Relaxed structures: LaNiZn

Films of LaNiZn with (10-10) faces were cut to different thicknesses. Each has the bulk's composition, and bare surfaces. Indices refer to the conventional cell of the ordered crystal (P-62m). The in-plane lattice was held at the bulk's, and all atoms relaxed.

LaNiZn (P-62m), relaxed in PBE (VASP):
{"group": "P-62m", "cell": {"a": 7.285, "c": 3.942}, "sites": [["La", "3f", 0, 0.5841, 0], ["Ni", "1a", 0, 0, 0], ["Ni", "2d", "1/3", "2/3", 0.5], ["Zn", "3g", 0, 0.2287, 0.5]]}

The (10-10) surface of LaNiZn (P-62m), 6.3 Å film, relaxed in PBE (VASP):
9
Lattice="7.2849 0 0 0 3.9416 0 0 0 18.2476" pbc="T T F"
La 5.175 0 6.661
Ni 7.202 1.971 7.204
Zn 2.733 1.971 7.669
La 0.651 0 9.124
Ni 3.784 0 9.124
Zn 5.412 1.971 9.124
Zn 2.733 1.971 10.578
Ni 7.202 1.971 11.043
La 5.175 0 11.587

The (10-10) surface of LaNiZn (P-62m), 12.6 Å film, relaxed in PBE (VASP):
18
Lattice="7.2849 0 0 0 3.9416 0 0 0 24.5565" pbc="T T F"
La 5.144 0 6.679
Ni 7.17 1.971 7.199
Zn 2.693 1.971 7.722
La 0.586 0 9.11
Ni 3.747 0 9.082
Zn 5.359 1.971 9.143
Zn 2.819 1.971 10.56
Ni 0.066 1.971 11.235
La 5.199 0 11.738
La 1.556 0 12.818
Ni 3.709 1.971 13.321
Zn 6.461 1.971 13.996
La 4.229 0 15.447
Zn 1.717 1.971 15.414
Ni 0.104 0 15.474
Zn 6.335 1.971 16.834
Ni 3.527 1.971 17.358
La 1.501 0 17.877

The (10-10) surface of LaNiZn (P-62m), 18.9 Å film, relaxed in PBE (VASP):
27
Lattice="7.2849 0 0 0 3.9416 0 0 0 30.8653" pbc="T T F"
La 5.136 0 6.668
Ni 7.171 1.971 7.205
Zn 2.663 1.971 7.687
La 0.58 0 9.102
Ni 3.725 0 9.053
Zn 5.341 1.971 9.131
Zn 2.824 1.971 10.549
Ni 0.045 1.971 11.23
La 5.187 0 11.743
La 1.541 0 12.814
Ni 3.669 1.971 13.308
Zn 6.472 1.971 13.998
Ni 0.033 0 15.433
La 4.264 0 15.433
Zn 1.697 1.971 15.433
Zn 6.472 1.971 16.867
Ni 3.669 1.971 17.558
La 1.541 0 18.052
La 5.187 0 19.122
Ni 0.045 1.971 19.636
Zn 2.824 1.971 20.317
Zn 5.341 1.971 21.734
La 0.58 0 21.763
Ni 3.725 0 21.813
Zn 2.663 1.971 23.178
Ni 7.171 1.971 23.66
La 5.136 0 24.198
